Ca2Zn2In (Immm)

The starting structure is a calculated one from the Alexandria database (agm005836917).

We optimised the atoms and lattice with plane-wave r2SCAN, keeping the symmetry. For comparison we relaxed it with the hybrid HSE06.

Computing times, on virtual CPUs of a shared Intel Xeon server
Method | k-points | One run
r2SCAN | 11×11×11 | 3.5 min on 1 CPU
r2SCAN+SOC | 11×11×11 | 3.4 min on 2 CPUs
HSEsol | 9×9×9 | 81 s on 8 CPUs
HSE06 | 9×9×9 | 77 s on 8 CPUs
One run is the wall time to compute the 5-atom cell from scratch, at fixed geometry with those k-points, plus any analysis of its bands, orbitals and charges, which differs between methods.

The plasma energy is the unscreened one, from the bands' slopes on the Fermi surface, which was sampled on a fine grid of its own, and not on the k-mesh. It is not the plasmon's energy, which is shifted by transitions between bands. Among metals that have been measured, Drude fits to optical data mostly come within 10% of such values for simple and noble metals. They are up to about 40% lower for transition metals and their compounds, and lower still for strongly correlated ones. The mean over directions is a root mean square. The product ρλ of resistivity and mean free path follows from the Fermi surface alone, which was sampled on a fine grid of its own, and not on the k-mesh. It assumes one mean free path λ for all electrons, and gives neither ρ nor λ by itself. The smaller it is, the less resistivity a thin film's or wire's surfaces add. As a guide to real films it is rough: among metals that have been measured, fits to resistivity against thickness match it for some, and are larger for most, at times tenfold. The mean over directions is a harmonic one. HSE06 tends to make a metal's bands too wide and its moments too large, so a GGA is often nearer to measurement.

data_Ca2Zn2In
_symmetry_space_group_name_H-M 'Immm'
_symmetry_Int_Tables_number 71
_cell_length_a 4.549
_cell_length_b 5.647
_cell_length_c 9.401
_cell_angle_alpha 90
_cell_angle_beta 90
_cell_angle_gamma 90
loop_
_atom_site_label
_atom_site_fract_x
_atom_site_fract_y
_atom_site_fract_z
Ca1 0 0 0.2985
Zn1 0 0.2785 0
In1 0.5 0 0

Method | Formation energy (eV/atom) | Volume per atom (Å³) | Drude plasma energy (mean over directions), in eV | Resistivity times mean free path, ρλ (mean over directions), in 10⁻¹⁶ Ω m²
r2SCAN | −0.397 | 24.15 | 4.61 | 16.6
HSE06 | −0.340 | 25.02 | n/a | n/a

It has no band gap in r2SCAN. It has none in HSEsol or HSE06 either.

At 0 K, PBEsol in a DFT program finds an imaginary vibration in a supercell of 320 atoms, which may only come from too few k-points.